Relaxed structures: Cd2SSe

One point defect at a time was put into strained Cd2SSe: S vacancy; S-on-Se antisite. The perfect cell has 32 atoms. Its lattice was held, and the atoms relaxed.

A neutral S vacancy in Cd2SSe (P-4m2), under +3% of biaxial strain in the (001) plane, 32-atom cell, relaxed in PBEsol (GPAW):
31
Lattice="-8.6826 0 -5.6461 8.6826 0 -5.6461 0 -8.6826 -5.6461" pbc="T T T"
Se -0.007 -8.546 -14.28
Cd 2.063 -4.323 -12.662
S -2.051 -6.514 -11.378
S 2.218 -6.514 -11.323
S -2.193 -2.193 -11.276
Cd 0.086 -6.514 -9.958
Cd 4.271 -2.251 -9.973
Cd 4.384 -6.514 -9.916
Cd 0.017 -2.156 -9.926
Cd -3.811 -6.514 -9.648
Se -4.384 -4.296 -8.471
Se 4.299 -0.048 -8.471
Se -0.024 -8.675 -8.45
Se 4.191 -8.643 -8.356
Se -0.024 -4.352 -8.45
Se 4.191 -4.384 -8.356
Cd 6.509 -4.317 -7.088
Cd -2.174 -0.027 -7.088
Cd 2.063 -0.022 -7.016
Cd -2.2 -4.336 -6.947
Cd 6.483 -0.009 -6.947
Cd 2.006 -8.335 -6.749
Cd 2.006 -4.692 -6.749
S 2.133 -2.242 -5.704
S -6.549 -2.102 -5.704
S -2.139 -6.514 -5.631
S -2.193 -2.152 -5.63
Cd 0.435 -6.514 -4.839
Cd 0.017 -2.189 -4.28
Cd 4.271 -2.093 -4.327
Se -0.007 -4.481 -2.987

A neutral S-on-Se antisite in Cd2SSe (P-4m2), under +3% of biaxial strain in the (001) plane, 32-atom cell, relaxed in PBEsol (GPAW):
{"group": "I-42m", "cell": {"a": 12.279, "c": 11.292}, "sites": [["Cd", "8i", 0.121, 0.121, 0.627], ["Cd", "8i", 0.1256, 0.1256, 0.1315], ["Cd", "16j", 0.1247, 0.374, 0.8678], ["S", "2b", 0, 0, 0.5], ["S", "16j", 0, 0.2488, 0.7484], ["Se", "2a", 0, 0, 0], ["Se", "4c", 0, 0.5, 0], ["Se", "8i", 0.2488, 0.2488, 0.5004]]}
